InAl3Sb2As2 (P1)

This crystal was built from InAl3Sb4 (Cm; itself made from AlSb by substitution) by replacing 50% of the Sb by As in an ordered pattern.

Structure relaxed by HSE06 in our DFT code. Also run on that structure: r2SCAN+SOC (our DFT code). Relaxed separately: r2SCAN (our DFT code).

Computing times, on virtual CPUs of a shared AMD EPYC server
Method | k-points | One run
HSE06 (our DFT code) | 3×3×3 | 3.1 min on 2 CPUs
HSE06 (VASP) | 2×2×2 | not given
r2SCAN (our DFT code) | 3×3×3 | 3.4 min on 1 CPU
r2SCAN+SOC (our DFT code) | 3×3×3 | 3.3 min on 4 CPUs
HLE17 (VASP) | 3×3×3 | not given
r2SCANh (VASP) | 2×2×2 | not given
One run is the wall time to compute the 16-atom cell from scratch, at fixed geometry with those k-points, plus any analysis of its bands, orbitals and charges, which differs between methods. Semilocal runs correct the energies, forces and stresses of HSE06 (VASP) for a coarse k-mesh, and a single run's time leaves them out.

The crystal is triclinic, P1 (No. 1), with a = 7.375 Å, b = 8.516 Å, c = 8.519 Å, α = 60.0°, β = 73.1°, γ = 90.0°. Its sites are Al (0.013, 0.999, 0.006), (0.996, 0.011, 0.486), (0.987, 0.499, 0.495), (0.006, 0.492, 0.011), (0.511, 0.245, 0.510), (0.490, 0.255, 0.990); In (0.506, 0.746, 0.508), (0.491, 0.753, 0.993); Sb (0.131, 0.188, 0.624), (0.106, 0.685, 0.631), (0.637, 0.954, 0.114), (0.627, 0.423, 0.132); As (0.129, 0.189, 0.122), (0.106, 0.683, 0.133), (0.638, 0.954, 0.614), (0.628, 0.424, 0.631).

Its HSE06 energy of mixing from InAl3Sb4 and InAl3As4 in the Cm structure is +33 meV/atom.

Band gap (eV): HSE06 gives 1.11, r2SCAN gives 0.85, r2SCAN+SOC gives 0.72
Formation energy (eV/atom): HSE06 gives −0.372, r2SCAN gives −0.372
Volume per atom (Å³): HSE06 gives 27.30, r2SCAN gives 27.34
Harmonic-mean electron mass (m_e): HSE06 gives 0.128, r2SCAN gives 0.123

In HSE06 the gap is direct in this ordered cell; the valence edge is mainly Sb p and As p; the conduction edge is mainly As s and Al s. PBEsol in our DFT code disagrees on the formation energy, giving −0.202 eV/atom. The machine-learned potential PET-OMat-S disagrees on the formation energy, giving −0.243 eV/atom.